Relaxed structures: ZrTi3O8

In ZrTi3O8, every Ti atom was replaced by Si, Ge or Hf. Each began in the structure of ZrTi3O8, and the atoms and the lattice relaxed within its symmetry.

ZrSi3O8 (Immm), unstable to distortion according to a learned potential, relaxed in r2SCAN (VASP):
{"group": "Immm", "cell": {"a": 5.721, "b": 6.013, "c": 6.349}, "sites": [["O", "4i", 0, 0, 0.1799], ["O", "4j", 0, 0.5, 0.3171], ["O", "8n", 0.217, 0.2962, 0], ["Si", "2d", 0, 0.5, 0], ["Si", "4e", 0.241, 0, 0], ["Zr", "2c", 0, 0, 0.5]]}

ZrSi3O8 (Immm), unstable to distortion according to a learned potential, relaxed in PBEsol (VASP):
{"group": "Immm", "cell": {"a": 5.727, "b": 6.028, "c": 6.346}, "sites": [["O", "4i", 0, 0, 0.1804], ["O", "4j", 0, 0.5, 0.3166], ["O", "8n", 0.2178, 0.2964, 0], ["Si", "2d", 0, 0.5, 0], ["Si", "4e", 0.2416, 0, 0], ["Zr", "2c", 0, 0, 0.5]]}

ZrGe3O8 (Immm), relaxed in r2SCAN (VASP):
{"group": "Immm", "cell": {"a": 5.984, "b": 6.337, "c": 6.512}, "sites": [["Ge", "2d", 0, 0.5, 0], ["Ge", "4e", 0.2444, 0, 0], ["O", "4i", 0, 0, 0.1852], ["O", "4j", 0, 0.5, 0.312], ["O", "8n", 0.2292, 0.2989, 0], ["Zr", "2c", 0, 0, 0.5]]}

ZrGe3O8 (Immm), relaxed in PBEsol (VASP):
{"group": "Immm", "cell": {"a": 5.994, "b": 6.347, "c": 6.517}, "sites": [["Ge", "2d", 0, 0.5, 0], ["Ge", "4e", 0.2444, 0, 0], ["O", "4i", 0, 0, 0.1857], ["O", "4j", 0, 0.5, 0.312], ["O", "8n", 0.2302, 0.2995, 0], ["Zr", "2c", 0, 0, 0.5]]}

ZrHf3O8 (Immm), relaxed in r2SCAN (VASP):
{"group": "Immm", "cell": {"a": 6.44, "b": 6.826, "c": 6.834}, "sites": [["Hf", "2d", 0, 0.5, 0], ["Hf", "4e", 0.25, 0.5, 0.5], ["O", "4i", 0, 0, 0.1931], ["O", "4j", 0, 0.5, 0.3055], ["O", "8n", 0.247, 0.3043, 0], ["Zr", "2c", 0, 0, 0.5]]}

ZrHf3O8 (Immm), relaxed in PBEsol (VASP):
{"group": "Immm", "cell": {"a": 6.419, "b": 6.815, "c": 6.822}, "sites": [["Hf", "2d", 0, 0.5, 0], ["Hf", "4e", 0.25, 0.5, 0.5], ["O", "4i", 0, 0, 0.1934], ["O", "4j", 0, 0.5, 0.3054], ["O", "8n", 0.2475, 0.3045, 0], ["Zr", "2c", 0, 0, 0.5]]}

ZrHf3O8 (Immm), held on the lattice of ZrTi3O8, relaxed in r2SCAN (VASP):
{"group": "Immm", "cell": {"a": 6.084, "b": 6.568, "c": 6.636}, "sites": [["Hf", "2d", 0, 0.5, 0], ["Hf", "4e", 0.2498, 0.5, 0.5], ["O", "4i", 0, 0, 0.1968], ["O", "4j", 0, 0.5, 0.3017], ["O", "8n", 0.2474, 0.3013, 0], ["Zr", "2c", 0, 0, 0.5]]}

ZrHf3O8 (Immm), held on the lattice of ZrTi3O8, relaxed in PBEsol (VASP):
{"group": "Immm", "cell": {"a": 6.049, "b": 6.556, "c": 6.619}, "sites": [["Hf", "2d", 0, 0.5, 0], ["Hf", "4e", 0.2498, 0.5, 0.5], ["O", "4i", 0, 0, 0.1974], ["O", "4j", 0, 0.5, 0.3013], ["O", "8n", 0.2478, 0.3011, 0], ["Zr", "2c", 0, 0, 0.5]]}
